Relaxed structures: TiAu

Films of TiAu with (110) faces were cut to different thicknesses. Each has the bulk's composition, and bare surfaces. The in-plane lattice was held at the bulk's, and all atoms relaxed.

The (110) surface of TiAu (Pmma), 3.6 Å film, spin-polarized, relaxed in PBEsol:
6
Lattice="5.4211 0 0 0 4.9244 0 0 0 15.4322" pbc="T T F"
Au 5.186 1.577 6.528
Ti 2.479 0.899 6.667
Au 3.248 3.382 7.716
Ti 0.537 4.004 7.716
Ti 4.017 0.899 8.765
Au 1.31 1.577 8.905

The (110) surface of TiAu (Pmma), 4.9 Å film, spin-polarized, relaxed in PBEsol:
8
Lattice="5.4211 0 0 0 4.9244 0 0 0 16.6484" pbc="T T F"
Au 4.804 0.833 6.694
Au 3.167 3.338 6.939
Ti 2.053 0.896 7.249
Ti 0.37 3.372 7.556
Ti 4.173 1.552 9.093
Ti 2.49 4.029 9.399
Au 1.376 1.587 9.709
Au 5.16 4.092 9.955

The (110) surface of TiAu (Pmma), 6.1 Å film, spin-polarized, relaxed in PBEsol:
10
Lattice="5.4211 0 0 0 4.9244 0 0 0 17.8645" pbc="T T F"
Au 5.157 1.548 6.577
Ti 2.535 0.868 6.737
Au 3.175 3.374 7.644
Ti 0.459 4.028 7.725
Ti 4.005 0.916 8.932
Au 1.295 1.636 8.932
Ti 2.13 4.028 10.14
Au 4.835 3.374 10.221
Ti 0.054 0.868 11.127
Au 2.853 1.548 11.288

The (110) surface of TiAu (Pmma), 7.3 Å film, spin-polarized, relaxed in PBEsol:
12
Lattice="5.4211 0 0 0 4.9244 0 0 0 19.0806" pbc="T T F"
Au 5.043 1.448 6.604
Ti 2.372 0.83 6.727
Au 3.121 3.331 7.594
Ti 0.414 3.914 7.569
Ti 4.023 0.868 9.012
Au 1.302 1.595 9.019
Au 4.755 3.329 10.062
Ti 2.033 4.056 10.068
Ti 0.222 1.011 11.512
Au 2.936 1.593 11.487
Ti 3.685 4.095 12.354
Au 1.014 3.476 12.477
